Relaxed structures from a DFT study of Si on Se's site in GeSe (Pnma)

They can include metastable forms and reference structures, such as a clean host or a free molecule. Learned potentials proposed many of the starting structures, and made any amorphous part.

A periodic cell (Ge24Se23Si), relaxed in HSE06:
48
Lattice="0 -3.7969 -9.0978 0 -11.3908 0 -10.9665 0 -4.5489" pbc="T T T"
Ge -9.438 -6.475 -12.918
Se -9.315 -12.201 -11.616
Se -9.197 -8.486 -11.436
Se -9.03 -4.388 -11.251
Ge -6.879 -12.388 -10.978
Ge -6.745 -8.612 -10.721
Ge -5.917 -4.812 -10.353
Si -7.562 -3.091 -9.75
Ge -1.4 -4.777 -9.659
Ge -1.429 -12.352 -9.605
Ge -1.399 -8.544 -9.622
Se -7.183 -10.561 -9.136
Se -3.857 -12.415 -8.958
Se -3.821 -8.609 -8.957
Se -7.028 -6.716 -9.032
Se -3.84 -4.765 -8.779
Ge -9.57 -6.603 -8.652
Ge -9.642 -10.465 -8.593
Ge -9.702 -2.855 -8.568
Ge -4.144 -10.51 -7.291
Ge -4.073 -6.806 -7.154
Ge -4.093 -2.814 -7.134
Se -9.352 -8.502 -6.962
Se -9.403 -12.345 -6.866
Se -9.415 -4.712 -6.903
Se -1.562 -6.704 -6.771
Se -1.656 -10.495 -6.75
Se -1.608 -2.863 -6.713
Ge -6.858 -8.464 -6.412
Ge -6.956 -4.602 -6.417
Ge -6.938 -12.239 -6.347
Ge -1.306 -8.589 -5.09
Ge -1.319 -12.366 -5.011
Ge -1.26 -4.769 -5.049
Se -7.124 -6.522 -4.751
Se -7.156 -10.34 -4.663
Se -3.842 -12.397 -4.555
Se -3.744 -4.828 -4.601
Se -7.104 -2.758 -4.627
Se -3.8 -8.605 -4.55
Ge -9.586 -6.514 -4.169
Ge -9.612 -10.385 -4.036
Ge -4.362 -2.937 -2.953
Ge -4.216 -10.515 -2.901
Ge -4.209 -6.693 -2.898
Se -1.785 -10.481 -2.185
Se -1.755 -6.67 -2.188
Se -1.908 -2.854 -2.164

A periodic cell (Ge24Se23Si, charge -1, net moment 1 μB), relaxed in HSE06:
48
Lattice="0 -3.7969 -9.0978 0 -11.3908 0 -10.9665 0 -4.5489" pbc="T T T"
Ge -9.639 -14.224 -13.093
Se -9.256 -12.29 -11.468
Se -9.286 -8.524 -11.491
Se -9.23 -4.737 -11.454
Ge -6.822 -12.279 -10.758
Ge -6.826 -8.485 -10.826
Ge -6.779 -4.711 -10.777
Ge -1.349 -8.576 -9.553
Ge -1.421 -12.402 -9.492
Ge -1.474 -4.752 -9.474
Se -7.187 -10.374 -9.158
Se -7.194 -6.616 -9.157
Si -7.005 -2.816 -9.236
Se -3.929 -12.332 -9.091
Se -3.97 -4.858 -9.082
Se -3.809 -8.597 -8.983
Ge -9.674 -6.633 -8.566
Ge -9.427 -2.825 -8.649
Ge -9.648 -10.434 -8.539
Ge -4.984 -2.897 -7.706
Ge -4.123 -10.531 -7.329
Ge -4.135 -6.688 -7.328
Se -9.249 -12.348 -6.919
Se -9.277 -8.518 -6.871
Se -9.323 -4.696 -6.941
Se -1.638 -10.504 -6.763
Se -1.645 -6.651 -6.783
Se -1.689 -2.872 -6.751
Ge -6.797 -12.295 -6.284
Ge -6.793 -8.513 -6.286
Ge -6.87 -4.698 -6.314
Ge -1.215 -12.456 -5.115
Ge -1.298 -8.568 -5.127
Ge -1.222 -4.685 -5.141
Se -7.145 -10.412 -4.601
Se -7.141 -6.595 -4.638
Se -7.174 -2.823 -4.646
Se -3.694 -12.414 -4.455
Se -3.725 -8.609 -4.462
Se -3.688 -4.816 -4.473
Ge -9.615 -6.633 -4.072
Ge -9.639 -2.813 -4.051
Ge -4.1 -10.546 -2.813
Ge -4.076 -6.702 -2.792
Ge -4.121 -2.928 -2.807
Se -1.671 -10.482 -2.097
Se -1.614 -6.71 -2.11
Se -1.679 -2.866 -2.093

A periodic cell (Ge24Se23Si, charge -2), relaxed in HSE06:
48
Lattice="0 -3.7969 -9.0978 0 -11.3908 0 -10.9665 0 -4.5489" pbc="T T T"
Ge -9.637 -14.228 -13.076
Se -9.21 -12.296 -11.469
Se -9.254 -8.531 -11.487
Se -9.192 -4.737 -11.45
Ge -6.733 -12.326 -10.77
Ge -6.7 -4.694 -10.781
Ge -6.807 -8.494 -10.75
Ge -1.428 -12.387 -9.488
Ge -1.344 -8.557 -9.536
Ge -1.477 -4.746 -9.469
Si -7.055 -2.829 -9.208
Se -3.927 -12.313 -9.09
Se -7.168 -10.401 -9.114
Se -7.194 -6.612 -9.111
Se -3.963 -4.857 -9.069
Se -3.815 -8.589 -8.983
Ge -9.628 -10.432 -8.559
Ge -9.675 -6.632 -8.573
Ge -9.416 -2.82 -8.635
Ge -5.039 -2.892 -7.696
Ge -4.13 -10.522 -7.33
Ge -4.124 -6.682 -7.321
Se -9.318 -12.334 -6.898
Se -9.318 -8.525 -6.876
Se -9.392 -4.707 -6.923
Se -1.642 -10.49 -6.783
Se -1.632 -6.643 -6.778
Se -1.615 -2.862 -6.744
Ge -6.954 -4.676 -6.389
Ge -6.882 -12.304 -6.341
Ge -6.832 -8.516 -6.342
Ge -1.151 -12.438 -5.124
Ge -1.286 -8.565 -5.141
Ge -1.187 -4.67 -5.121
Se -7.131 -6.582 -4.704
Se -7.18 -2.826 -4.685
Se -7.15 -10.412 -4.646
Se -3.656 -12.402 -4.463
Se -3.713 -8.588 -4.458
Se -3.667 -4.796 -4.473
Ge -9.572 -6.649 -4.072
Ge -9.619 -2.806 -4.028
Ge -4.115 -10.54 -2.836
Ge -4.057 -6.678 -2.781
Ge -4.123 -2.904 -2.816
Se -1.692 -10.474 -2.088
Se -1.589 -6.692 -2.099
Se -1.675 -2.858 -2.088

A periodic cell (Ge24Se23Si), relaxed in DD-RSH-CAM:
48
Lattice="0 -3.7969 -9.0978 0 -11.3908 0 -10.9665 0 -4.5489" pbc="T T T"
Ge -9.455 -6.479 -12.921
Se -9.31 -12.203 -11.612
Se -9.197 -8.489 -11.436
Se -9.033 -4.395 -11.249
Ge -6.866 -12.384 -10.974
Ge -6.734 -8.612 -10.722
Ge -5.902 -4.809 -10.354
Ge -1.379 -4.776 -9.658
Si -7.563 -3.093 -9.747
Ge -1.42 -12.351 -9.604
Ge -1.386 -8.543 -9.622
Se -7.182 -10.56 -9.129
Se -3.859 -12.418 -8.962
Se -3.816 -8.61 -8.958
Se -7.029 -6.716 -9.03
Se -3.829 -4.766 -8.778
Ge -9.585 -6.604 -8.653
Ge -9.653 -10.464 -8.595
Ge -9.718 -2.856 -8.566
Ge -4.152 -10.512 -7.292
Ge -4.076 -6.808 -7.148
Ge -4.101 -2.815 -7.13
Se -9.358 -8.502 -6.959
Se -9.412 -12.344 -6.863
Se -9.42 -4.712 -6.898
Se -1.655 -10.497 -6.752
Se -1.552 -6.702 -6.775
Se -1.604 -2.862 -6.717
Ge -6.852 -8.462 -6.416
Ge -6.951 -4.595 -6.419
Ge -6.935 -12.239 -6.348
Ge -1.292 -8.588 -5.091
Ge -1.308 -12.368 -5.009
Ge -1.245 -4.766 -5.048
Se -7.125 -6.52 -4.751
Se -7.154 -10.339 -4.659
Se -3.843 -12.399 -4.562
Se -3.798 -8.605 -4.556
Se -3.74 -4.826 -4.605
Se -7.107 -2.756 -4.622
Ge -9.599 -6.517 -4.172
Ge -9.621 -10.387 -4.036
Ge -4.379 -2.935 -2.955
Ge -4.225 -10.517 -2.904
Ge -4.219 -6.694 -2.899
Se -1.785 -10.481 -2.186
Se -1.755 -6.669 -2.19
Se -1.916 -2.852 -2.163

A periodic cell (Ge24Se23Si, charge -1, net moment 1 μB), relaxed in DD-RSH-CAM:
48
Lattice="0 -3.7969 -9.0978 0 -11.3908 0 -10.9665 0 -4.5489" pbc="T T T"
Ge -9.65 -14.224 -13.094
Se -9.255 -12.288 -11.467
Se -9.287 -8.524 -11.491
Se -9.229 -4.738 -11.453
Ge -6.812 -12.274 -10.761
Ge -6.818 -8.483 -10.825
Ge -6.768 -4.709 -10.783
Ge -1.338 -8.576 -9.553
Ge -1.407 -12.402 -9.492
Ge -1.461 -4.754 -9.473
Se -7.191 -10.372 -9.156
Se -7.197 -6.614 -9.156
Si -7.017 -2.814 -9.234
Se -3.925 -12.336 -9.089
Se -3.966 -4.857 -9.08
Se -3.808 -8.598 -8.986
Ge -9.688 -6.632 -8.566
Ge -9.444 -2.824 -8.645
Ge -9.662 -10.434 -8.537
Ge -4.986 -2.899 -7.696
Ge -4.133 -10.531 -7.328
Ge -4.145 -6.69 -7.326
Se -9.251 -12.347 -6.912
Se -9.279 -8.517 -6.868
Se -9.328 -4.697 -6.936
Se -1.635 -10.503 -6.765
Se -1.644 -6.65 -6.787
Se -1.687 -2.871 -6.756
Ge -6.788 -12.296 -6.286
Ge -6.783 -8.512 -6.287
Ge -6.865 -4.698 -6.315
Ge -1.2 -12.454 -5.116
Ge -1.283 -8.566 -5.127
Ge -1.209 -4.686 -5.142
Se -7.144 -10.411 -4.599
Se -7.143 -6.595 -4.636
Se -7.176 -2.822 -4.644
Se -3.688 -12.417 -4.459
Se -3.721 -8.61 -4.466
Se -3.686 -4.819 -4.476
Ge -9.629 -6.633 -4.076
Ge -9.652 -2.814 -4.054
Ge -4.109 -10.549 -2.814
Ge -4.086 -6.706 -2.791
Ge -4.131 -2.929 -2.806
Se -1.67 -10.483 -2.099
Se -1.613 -6.711 -2.113
Se -1.679 -2.866 -2.095

A periodic cell (Ge24Se23Si, charge -2), relaxed in DD-RSH-CAM:
48
Lattice="0 -3.7969 -9.0978 0 -11.3908 0 -10.9665 0 -4.5489" pbc="T T T"
Ge -9.649 -14.228 -13.076
Se -9.209 -12.294 -11.466
Se -9.254 -8.532 -11.486
Se -9.191 -4.738 -11.447
Ge -6.726 -12.323 -10.768
Ge -6.797 -8.493 -10.751
Ge -6.69 -4.696 -10.781
Ge -1.415 -12.386 -9.487
Ge -1.335 -8.557 -9.535
Ge -1.465 -4.747 -9.468
Si -7.064 -2.828 -9.203
Se -3.924 -12.315 -9.091
Se -7.17 -10.399 -9.11
Se -7.196 -6.613 -9.108
Se -3.959 -4.856 -9.069
Se -3.816 -8.589 -8.985
Ge -9.641 -10.432 -8.559
Ge -9.69 -6.631 -8.573
Ge -9.435 -2.82 -8.634
Ge -5.037 -2.893 -7.689
Ge -4.139 -10.522 -7.328
Ge -4.133 -6.683 -7.319
Se -9.321 -12.333 -6.894
Se -9.32 -8.524 -6.873
Se -9.398 -4.706 -6.918
Se -1.64 -10.49 -6.787
Se -1.628 -6.642 -6.782
Se -1.609 -2.862 -6.751
Ge -6.948 -4.674 -6.391
Ge -6.873 -12.305 -6.343
Ge -6.823 -8.515 -6.344
Ge -1.136 -12.436 -5.124
Ge -1.272 -8.564 -5.142
Ge -1.176 -4.67 -5.121
Se -7.133 -6.581 -4.703
Se -7.18 -2.826 -4.682
Se -7.15 -10.411 -4.642
Se -3.651 -12.405 -4.466
Se -3.71 -8.588 -4.462
Se -3.665 -4.797 -4.477
Ge -9.584 -6.648 -4.077
Ge -9.63 -2.807 -4.03
Ge -4.125 -10.541 -2.838
Ge -4.065 -6.68 -2.78
Ge -4.136 -2.905 -2.816
Se -1.692 -10.474 -2.09
Se -1.585 -6.693 -2.102
Se -1.678 -2.857 -2.091
